Relaxed structures: Hf2CN

Films of Hf2CN with (010) faces were cut to different thicknesses. Each has the bulk's composition, and bare surfaces. The in-plane lattice was held at the bulk's, and all atoms relaxed.

Hf2CN (Pmmn), relaxed in PBE (VASP):
{"group": "Pmmn", "origin": 2, "cell": {"a": 3.252, "b": 4.58, "c": 6.512}, "sites": [["C", "2b", 0.25, 0.75, 0.6289], ["Hf", "2a", 0.25, 0.25, 0.1302], ["Hf", "2a", 0.25, 0.25, 0.6212], ["N", "2b", 0.25, 0.75, 0.121]]}

The (010) surface of Hf2CN (Pmmn), 4.6 Å film, relaxed in PBE (VASP):
8
Lattice="6.5128 0 0 0 3.2517 0 0 0 15.29" pbc="T T F"
N 0.809 0 6.529
C 4.08 0 6.466
Hf 2.464 1.626 6.579
Hf 5.676 1.626 6.593
Hf 0.837 0 8.697
Hf 4.049 0 8.711
C 2.432 1.626 8.824
N 5.704 1.626 8.76

The (010) surface of Hf2CN (Pmmn), 6.9 Å film, relaxed in PBE (VASP):
12
Lattice="6.5128 0 0 0 3.2517 0 0 0 17.5799" pbc="T T F"
C 4.084 0 6.444
N 0.803 0 6.489
Hf 2.453 1.626 6.591
Hf 5.683 1.626 6.624
Hf 0.846 0 8.79
Hf 4.039 0 8.79
C 2.428 1.626 8.79
N 5.708 1.626 8.79
Hf 2.453 1.626 10.989
Hf 5.683 1.626 10.956
N 0.803 0 11.091
C 4.084 0 11.136

The (010) surface of Hf2CN (Pmmn), 9.2 Å film, relaxed in PBE (VASP):
16
Lattice="6.5128 0 0 0 3.2517 0 0 0 19.8699" pbc="T T F"
N 0.801 0 6.532
C 4.081 0 6.458
Hf 2.454 1.626 6.589
Hf 5.679 1.626 6.617
C 2.425 1.626 8.748
N 5.712 1.626 8.726
Hf 0.849 0 8.83
Hf 4.04 0 8.824
Hf 2.473 1.626 11.046
Hf 5.663 1.626 11.039
N 0.801 0 11.144
C 4.088 0 11.122
Hf 0.834 0 13.253
Hf 4.059 0 13.28
N 5.712 1.626 13.337
C 2.432 1.626 13.412
